Relaxed structures: Sc3Ir2In3

Films of Sc3Ir2In3 with (10-10) faces were cut to different thicknesses. Each has the bulk's composition, and bare surfaces. Indices refer to the conventional cell of the ordered crystal (P-62m). The in-plane lattice was held at the bulk's, and all atoms relaxed.

The (10-10) surface of Sc3Ir2In3 (P-62m), 6.4 Å film, relaxed in r2SCAN:
8
Lattice="7.4528 0 0 0 3.2887 0 0 0 18.3871" pbc="T T F"
Sc 5.575 0 6.629
In 2.725 1.644 6.803
Ir 0.043 1.644 7.183
Sc 0.459 0 9.194
In 5.213 1.644 9.194
Ir 0.043 1.644 11.204
In 2.725 1.644 11.584
Sc 5.575 0 11.758

The (10-10) surface of Sc3Ir2In3 (P-62m), 6.4 Å film, relaxed in PBEsol:
8
Lattice="7.396 0 0 0 3.2589 0 0 0 18.3871" pbc="T T F"
Sc 5.518 0 6.644
In 2.716 1.629 6.907
Ir 0.027 1.629 7.198
Sc 0.479 0 9.194
In 5.186 1.629 9.194
Ir 0.027 1.629 11.189
In 2.716 1.629 11.48
Sc 5.518 0 11.743

The (10-10) surface of Sc3Ir2In3 (P-62m), 12.8 Å film, relaxed in r2SCAN:
16
Lattice="7.4528 0 0 0 3.2887 0 0 0 24.7923" pbc="T T F"
Sc 5.751 0 6.615
In 2.904 1.644 7.062
Ir 0.189 1.644 7.19
In 5.328 1.644 9.155
Sc 0.467 0 9.259
In 2.724 1.644 10.628
Ir 7.295 1.644 11.344
Sc 5.154 0 11.888
Sc 1.428 0 12.905
Ir 3.569 1.644 13.448
In 6.45 1.644 14.164
Sc 4.193 0 15.533
In 1.602 1.644 15.638
Ir 3.915 1.644 17.602
In 6.63 1.644 17.73
Sc 2.025 0 18.177

The (10-10) surface of Sc3Ir2In3 (P-62m), 12.8 Å film, relaxed in PBEsol:
16
Lattice="7.396 0 0 0 3.2589 0 0 0 24.7923" pbc="T T F"
Sc 5.653 0 6.665
Ir 0.143 1.629 7.217
In 2.858 1.629 7.216
In 5.315 1.629 9.19
Sc 0.486 0 9.274
In 2.72 1.629 10.647
Ir 7.271 1.629 11.353
Sc 5.138 0 11.882
Sc 1.44 0 12.91
Ir 3.573 1.629 13.439
In 6.418 1.629 14.145
Sc 4.184 0 15.518
In 1.617 1.629 15.602
Ir 3.841 1.629 17.576
In 6.556 1.629 17.577
Sc 1.955 0 18.127

The (10-10) surface of Sc3Ir2In3 (P-62m), 19.2 Å film, relaxed in r2SCAN:
24
Lattice="7.4528 0 0 0 3.2887 0 0 0 31.1974" pbc="T T F"
Sc 5.805 0 6.583
Ir 0.243 1.644 7.147
In 2.958 1.644 7.06
In 5.377 1.644 9.12
Sc 0.507 0 9.225
In 2.765 1.644 10.59
Ir 7.342 1.644 11.311
Sc 5.17 0 11.842
Sc 1.504 0 12.857
Ir 3.635 1.644 13.457
In 6.485 1.644 14.077
Sc 4.216 0 15.599
In 1.639 1.644 15.599
In 6.485 1.644 17.12
Ir 3.635 1.644 17.74
Sc 1.504 0 18.34
Sc 5.17 0 19.355
Ir 7.342 1.644 19.886
In 2.765 1.644 20.608
Sc 0.507 0 21.973
In 5.377 1.644 22.077
Ir 0.243 1.644 24.051
In 2.958 1.644 24.137
Sc 5.805 0 24.614

The (10-10) surface of Sc3Ir2In3 (P-62m), 19.2 Å film, relaxed in PBEsol:
24
Lattice="7.396 0 0 0 3.2589 0 0 0 31.1974" pbc="T T F"
Sc 5.699 0 6.654
Ir 0.191 1.629 7.195
In 2.905 1.629 7.22
In 5.353 1.629 9.177
Sc 0.52 0 9.262
In 2.753 1.629 10.638
Ir 7.308 1.629 11.342
Sc 5.147 0 11.866
Sc 1.5 0 12.892
Ir 3.623 1.629 13.468
In 6.448 1.629 14.088
Sc 4.207 0 15.599
In 1.65 1.629 15.599
In 6.448 1.629 17.11
Ir 3.623 1.629 17.729
Sc 1.5 0 18.306
Sc 5.147 0 19.332
Ir 7.308 1.629 19.855
In 2.753 1.629 20.559
Sc 0.52 0 21.936
In 5.353 1.629 22.021
Ir 0.191 1.629 24.002
In 2.905 1.629 23.977
Sc 5.699 0 24.544
